Computed properties of Hf3TiTe8 (C2/m)

Hf3TiTe8 was built from Zr3TiTe8 (C2/m; itself made from ZrTe2 by substitution) by replacing Zr by Hf.

Structure relaxed by rev-vdW-DF2 in the program VASP. Also run on that structure: r2SCAN+rVV10 (VASP) and SCAN+rVV10 (VASP).

Computing times, on virtual CPUs of a shared Intel Xeon server
Method | k-points | One run
rev-vdW-DF2 (VASP) | 9×5×9 | 6.4 min on 16 CPUs
r2SCAN+rVV10 (VASP) | 9×5×9 | 16 min on 6 CPUs
SCAN+rVV10 (VASP) | 9×5×9 | 13 min on 6 CPUs
HSE06 (VASP) | 5×3×5 | 78 min on 16 CPUs
One run is the wall time to compute the 12-atom cell from scratch, at fixed geometry with those k-points, plus any analysis of its bands, orbitals and charges, which differs between methods.

SCAN+rVV10 is the meta-GGA SCAN with nonlocal correlation for dispersion forces. The density of states is a broadened average over interpolated bands, and can be 20% or more from the value at the Fermi level itself.

Property | Method and value
Formation energy (eV/atom) | rev-vdW-DF2 gives −0.787
Volume per atom (Å³) | rev-vdW-DF2 gives 28.97
Density of states within 0.4 eV of E_F (states/eV per atom) | rev-vdW-DF2 gives 0.38, r2SCAN+rVV10 gives 0.30, SCAN+rVV10 gives 0.31

It has no band gap in rev-vdW-DF2, and the states at the Fermi level are mainly Ti d, Hf d and Te p.

A sample of this composition has been made, with a cell that fits P-3m1 (Seivert, 2022).

The crystal is monoclinic (C2/m). Its primitive cell in POSCAR format:
Hf3TiTe8
1.0
0 3.8878 0
-1.6235 0 6.5417
13.6826 -1.9439 -0.0588
Ti Hf Te
1 3 8
Direct
0 0 0
0.7497 0.7493 0.4995
0.2503 0.2507 0.5005
0.5 0.5 0
0.4356 0.7769 0.8712
0.818 0.4853 0.636
0.9339 0.2597 0.8678
0.3174 0.9833 0.6349
0.182 0.5147 0.364
0.5644 0.2231 0.1288
0.6826 0.0167 0.3651
0.0661 0.7403 0.1322